Crystal record: Tl4GeBi2S (I-42m)

Tl4GeBi2S was modelled from In4GeSb2Te (I-42m) by replacing Te by S, then replacing Sb by Bi, then replacing In by Tl.

How was it computed?
The geometry is from r2SCAN (our DFT code, 500 eV cutoff) under symmetry constraints. Values from the hybrid HSE06 (our DFT code), PBEsol (our DFT code) and the machine-learned potential SevenNet-l3i5 follow a separate relaxation.

Computing times, on virtual CPUs of a shared AMD EPYC server
Method | k-points | One run
r2SCAN (our DFT code) | 8×8×8 | 2.9 min on 1 CPU
PBEsol (our DFT code) | 8×8×8 | 90 s on 1 CPU
SCAN+rVV10 (VASP) | 8×8×8 | not given
r2SCAN+D3(BJ)-ATM (our DFT code) | 8×8×8 | 91 s on 1 CPU
HISS (our DFT code) | 8×8×8 | 2.1 min on 16 CPUs
HSE06 (our DFT code) | 8×8×8 | 80 s on 16 CPUs
SevenNet-l3i5 | n/a | under 1 s on 1 CPU
One run is the wall time to compute the 8-atom cell from scratch, at fixed geometry with those k-points, plus any analysis of its bands, orbitals and charges, which differs between methods.

A machine-learned potential finds that this structure, once disturbed, distorts and gains at least 94 meV per atom. The formation energy's elemental references include the S8 molecule. HSE06 tends to make a metal's bands too wide and its moments too large, so a GGA is often nearer to measurement. The density of states is a broadened average over interpolated bands, and can be 20% or more from the value at the Fermi level itself.

Where are the atoms?
The crystal is tetragonal, I-42m (No. 121), with a = 6.557 Å, c = 13.291 Å. Its sites are Ge 2a (0, 0, 0); Tl 8i (0.254, 0.254, 0.3872); Bi 4d (0, 1/2, 1/4); S 2b (0, 0, 1/2).

What does the calculation predict?
Property | r2SCAN | HSE06 | PBEsol | SevenNet-l3i5
Formation energy (eV/atom) | 0.133 | 0.151 | 0.191 | 0.121
Volume per atom (Å³) | 35.72 | 35.48 | 34.96 | 36.71
Bulk modulus (GPa) | n/a | n/a | n/a | 37
Density of states at E_F (states/eV per atom) | 0.18 | 0.10 | 0.24 | n/a
Highest phonon at Γ (cm⁻¹) | 172 | n/a | 178 | 176

It has no band gap in r2SCAN. It has none in HISS or HSE06 either.

What is known of its stability?
At 0 K, r2SCAN finds a vibration that is very soft or unstable. In r2SCAN it is unstable against its elements.